Relaxed structures: CoNiGeSi

Films of CoNiGeSi with (110) faces were cut to different thicknesses. Each has the bulk's composition, and bare surfaces. Indices refer to the conventional cell of the ordered crystal (Pmm2). On the tetragonal axes of the simpler crystal in which Si and Ge aren't told apart, (110) is of the type {110}. The in-plane lattice was held at the bulk's, and all atoms relaxed.

CoNiGeSi (Pmm2), relaxed in r2SCAN (VASP):
{"group": "Pmm2", "cell": {"a": 2.964, "b": 3.36, "c": 4.763}, "sites": [["Co", "1a", 0, 0, 0.3356], ["Ge", "1a", 0, 0, 0.8385], ["Ni", "1d", 0.5, 0.5, 0.657], ["Si", "1d", 0.5, 0.5, 0.1688]]}

The (110) surface of CoNiGeSi (Pmm2), 4.4 Å film, relaxed in r2SCAN (VASP):
8
Lattice="4.4791 0 0 0 4.7637 0 0 0 15.2239" pbc="T T F"
Ge 2.001 0.769 6.431
Ni 4.241 1.605 6.471
Si 4.241 3.994 6.474
Co 2.002 3.16 6.693
Co 4.24 3.16 8.531
Si 2.001 3.994 8.75
Ge 4.24 0.769 8.793
Ni 2.001 1.605 8.752

The (110) surface of CoNiGeSi (Pmm2), 4.4 Å film, relaxed in PBEsol (GPAW):
8
Lattice="4.4716 0 0 0 4.7765 0 0 0 15.2239" pbc="T T F"
Ge 1.998 0.772 6.436
Ni 4.234 1.615 6.478
Si 4.234 4.003 6.469
Co 1.998 3.164 6.691
Co 4.233 3.164 8.533
Ni 1.997 1.615 8.746
Ge 4.233 0.772 8.788
Si 1.997 4.003 8.755

The (110) surface of CoNiGeSi (Pmm2), 6.7 Å film, relaxed in r2SCAN (VASP):
12
Lattice="4.4791 0 0 0 4.7637 0 0 0 17.4478" pbc="T T F"
Ge 2.028 0.758 6.376
Ni 4.275 1.609 6.483
Si 4.289 3.954 6.524
Co 2.058 3.15 6.712
Ge 4.161 0.804 8.724
Ni 1.922 1.603 8.724
Co 4.161 3.192 8.724
Si 1.922 4.041 8.724
Co 1.785 3.15 10.736
Si 4.033 3.954 10.923
Ni 4.047 1.609 10.964
Ge 1.815 0.758 11.072

The (110) surface of CoNiGeSi (Pmm2), 6.7 Å film, relaxed in PBEsol (GPAW):
12
Lattice="4.4716 0 0 0 4.7765 0 0 0 17.4478" pbc="T T F"
Ge 2.032 0.764 6.383
Ni 4.275 1.618 6.494
Si 4.282 3.962 6.52
Co 2.053 3.156 6.703
Ge 4.154 0.802 8.724
Ni 1.918 1.612 8.724
Co 4.154 3.195 8.724
Si 1.918 4.048 8.724
Co 1.783 3.156 10.745
Si 4.026 3.962 10.928
Ni 4.033 1.618 10.954
Ge 1.804 0.764 11.064

The (110) surface of CoNiGeSi (Pmm2), 8.9 Å film, relaxed in r2SCAN (VASP):
16
Lattice="4.4791 0 0 0 4.7637 0 0 0 19.6716" pbc="T T F"
Ge 2.07 0.764 6.428
Ni 4.308 1.608 6.407
Si 4.322 3.942 6.489
Co 2.082 3.14 6.748
Ge 4.286 0.802 8.621
Co 4.319 3.192 8.693
Ni 2.053 1.613 8.824
Si 2.043 3.994 8.801
Ni 3.87 1.613 10.847
Si 3.881 3.994 10.871
Co 1.605 3.192 10.978
Ge 1.638 0.802 11.051
Co 3.842 3.14 12.923
Ge 3.854 0.764 13.244
Si 1.601 3.942 13.183
Ni 1.616 1.608 13.264

The (110) surface of CoNiGeSi (Pmm2), 8.9 Å film, relaxed in PBEsol (GPAW):
16
Lattice="4.4716 0 0 0 4.7765 0 0 0 19.6716" pbc="T T F"
Ge 2.028 0.769 6.44
Ni 4.26 1.619 6.416
Si 4.269 3.951 6.484
Co 2.031 3.146 6.743
Ge 4.278 0.802 8.624
Co 4.309 3.195 8.691
Ni 2.052 1.623 8.829
Si 2.036 4.002 8.8
Ni 3.862 1.623 10.843
Si 3.878 4.002 10.871
Ge 1.636 0.802 11.048
Co 1.604 3.195 10.981
Co 3.883 3.146 12.929
Ge 3.886 0.769 13.232
Si 1.644 3.951 13.188
Ni 1.654 1.619 13.255
